CuAgBr2Cl2 (C2)

This crystal was built from AgBrCl (P2/m) by replacing 50% of the Ag by Cu in an ordered pattern.

How was it computed?
Our DFT code relaxed the cell in rVV10, with our DFT code's soft PAW datasets, plane waves to 420 eV, Gaussian smearing of 0.1 eV. A copy was also relaxed with r2SCAN+D3(BJ) (our DFT code).

Computing times, on virtual CPUs of a shared AMD EPYC server
Method | k-points | One run
rVV10 (our DFT code) | 5×5×5 | 1.8 min on 2 CPUs
r2SCAN+D3(BJ) (our DFT code) | 5×5×5 | 2.4 min on 2 CPUs
OFR2 (VASP) | 5×5×5 | not given
HSE06+D3(BJ) (our DFT code) | 5×5×5 | 1.7 min on 12 CPUs
PBEsol+DMFT (w2dynamics) | 6×6×6 | not given
One run is the wall time to compute the 12-atom cell from scratch, at fixed geometry with those k-points, plus any analysis of its bands, orbitals and charges, which differs between methods. DMFT's k-points and times are for primitive cells, which can have fewer atoms, and one run covers its bands and all the iterations of its loop.

rVV10 often misses the gap of magnetic compounds like this one. The formation energy's elemental references include the Br2 molecule. The density of states is a broadened average over interpolated bands, and can be 20% or more from the value at the Fermi level itself. Bulk CuAgBr2Cl2 was computed with parallel spins. At its relaxed geometry under rVV10, the lower of two antiparallel starts ends about 15 meV per magnetic atom lower, so the moment, gap and stability given are not the ground state's. The geometry comes from the rVV10 functional, which tends to make lattice constants too large, by up to about 3%.

Where are the atoms?
The crystal is monoclinic, C2 (No. 5), with a = 13.497 Å, b = 7.256 Å, c = 7.207 Å, β = 121.3°. Its sites are Cl 4c (0.3801, 0.273, 0.004), 4c (0.3814, 0.725, 0.004); Br 4c (0.3630, 0.482, 0.480), 4c (0.3665, 0.020, 0.483); Cu 2a (0, 0.998, 0), 2b (0, 0.753, 1/2); Ag 2a (0, 0.500, 0), 2b (0, 0.248, 1/2).

What does the calculation predict?
Method | Formation energy (eV/atom) | Spin moment per atom (μB) | Volume per atom (Å³) | Density of states within 0.4 eV of E_F (states/eV per atom)
rVV10 | −0.573 | 0.06 | 25.12 | 0.57
r2SCAN+D3(BJ) | n/a | 0.23 | n/a | 0.35

It has no band gap in rVV10. Local-orbital LDA in the program SIESTA disagrees on the density of states within 0.4 eV of E_F, giving 0.82 states/eV per atom. r2SCAN-L in the program VASP has no result, as it failed a test of convergence. Dynamical mean-field theory (PBEsol+DMFT in w2dynamics; U = 9.4 eV and J = 0.98 eV on Cu d; a static U of 3 eV on Br p and 4 eV on Cl p) describes the paramagnet at 600 K. Such results depend on U and J, and some true Mott insulators stay metals. The paramagnet is a Fermi liquid. It has a mass enhancement of 1.0 and no large unscreened d moment.

What is known of its stability?
At 0 K, rVV10 finds no imaginary vibration at the zone centre. Its rVV10 energy of mixing from AgBrCl and CuBrCl in the P2/m structure is −3 meV/atom.